Crystal record: Ba3SrAg8As8 (I4/mmm)

This crystal was built from BaCu2As2 (I4/mmm) by replacing Cu by Ag, then replacing 25% of the Ba by Sr in an ordered pattern.

How was it computed?
The DFT code relaxed the cell in PBE, with the DFT code's soft PAW datasets, plane waves to 420 eV, Gaussian smearing of 0.1 eV. A copy was also relaxed with the machine-learned potential PET-OMAD-S.

Computing times, on virtual CPUs of a shared Intel Xeon (Granite Rapids) server
Method | k-points | One run
PBE | 4×4×4 | 73 s on 1 CPU
r2SCAN | 4×4×4 | 80 s on 2 CPUs
PET-OMAD-S | n/a | under 1 s on 1 CPU
One run is the wall time to compute the 20-atom cell from scratch, at fixed geometry with those k-points, plus any analysis of its bands, orbitals and charges, which differs between methods.

The density of states is a broadened average over interpolated bands, and can be 20% or more from the value at the Fermi level itself.

Where are the atoms?
data_Ba3SrAg8As8
_symmetry_space_group_name_H-M 'I4/mmm'
_symmetry_Int_Tables_number 139
_cell_length_a 6.37
_cell_length_b 6.37
_cell_length_c 23.425
_cell_angle_alpha 90
_cell_angle_beta 90
_cell_angle_gamma 90
loop_
_atom_site_label
_atom_site_fract_x
_atom_site_fract_y
_atom_site_fract_z
Ag1 0.2478 0.2478 0.1221
As1 0 0 0.314
As2 0 0.5 0.0535
As3 0 0 0.1879
Sr1 0 0 0
Ba1 0 0.5 0.25
Ba2 0 0 0.5

What does the calculation predict?
Formation energy (eV/atom): PBE gives −0.491, PET-OMAD-S gives −0.479
Volume per atom (Å³): PBE gives 23.76, PET-OMAD-S gives 22.41
Density of states within 0.4 eV of E_F (states/eV per atom): PBE gives 0.34

It has no band gap in PBE, and the states at the Fermi level are mainly As p and Ag d.

What is known of its stability?
At 0 K, PET-OMAD-S finds a vibration that is very soft or unstable.